BaCa3Sn2Bi2 (Fmmm)

This crystal was derived from Ca2SnBi (P4/mmm) by replacing 25% of the Ca by Ba in an ordered pattern.

The geometry is from r2SCAN (500 eV cutoff) under symmetry constraints. Values from the hybrid HSE06, PBEsol and the machine-learned potential PET-OMat-S follow a separate relaxation.

Computing times, on virtual CPUs of a shared Intel Xeon server
Method | k-points | One run
r2SCAN | 8×8×8 | 4.9 min on 1 CPU
PBEsol | 8×8×8 | 2.7 min on 1 CPU
r2SCAN+SOC | 8×8×8 | 3.2 min on 4 CPUs
HSE06 | 7×7×7 | 86 s on 12 CPUs
PET-OMat-S | n/a | under 1 s on 1 CPU
One run is the wall time to compute the 8-atom cell from scratch, at fixed geometry with those k-points, plus any analysis of its bands, orbitals and charges, which differs between methods.

A machine-learned potential finds that this structure, once disturbed, distorts and gains at least 26 meV per atom. HSE06 tends to make a metal's bands too wide and its moments too large, so a GGA is often nearer to measurement. The density of states is a broadened average over interpolated bands, and can be 20% or more from the value at the Fermi level itself.

{"space_group": "Fmmm (No. 69)", "abc_angstrom": [9.201, 10.493, 10.535], "angles": [90, 90, 90], "sites": [["Ba", "4a", 0, 0, 0], ["Ca", "4b", 0, 0, 0.5], ["Ca", "8c", 0, 0.25, 0.25], ["Sn", "8e", 0.25, 0.25, 0], ["Bi", "8d", 0.25, 0, 0.25]]}

Property | r2SCAN | HSE06 | PBEsol | PET-OMat-S
Formation energy (eV/atom) | −0.715 | −0.657 | −0.682 | −0.596
Volume per atom (Å³) | 31.78 | 31.81 | 30.46 | 32.35
Bulk modulus (GPa) | n/a | n/a | 38 | n/a
Density of states within 0.4 eV of E_F (states/eV per atom) | 0.43 | 0.40 | 0.49 | n/a
Shear modulus (GPa) | n/a | n/a | 18 | n/a
Debye temperature from elasticity (K) | n/a | n/a | 181 | n/a

It has no band gap in r2SCAN, and the states at the Fermi level are mainly Sn p and Bi p. It has none in HSE06 either.

At 0 K, r2SCAN finds it unstable, with imaginary vibration at the zone centre (down to 26i cm⁻¹).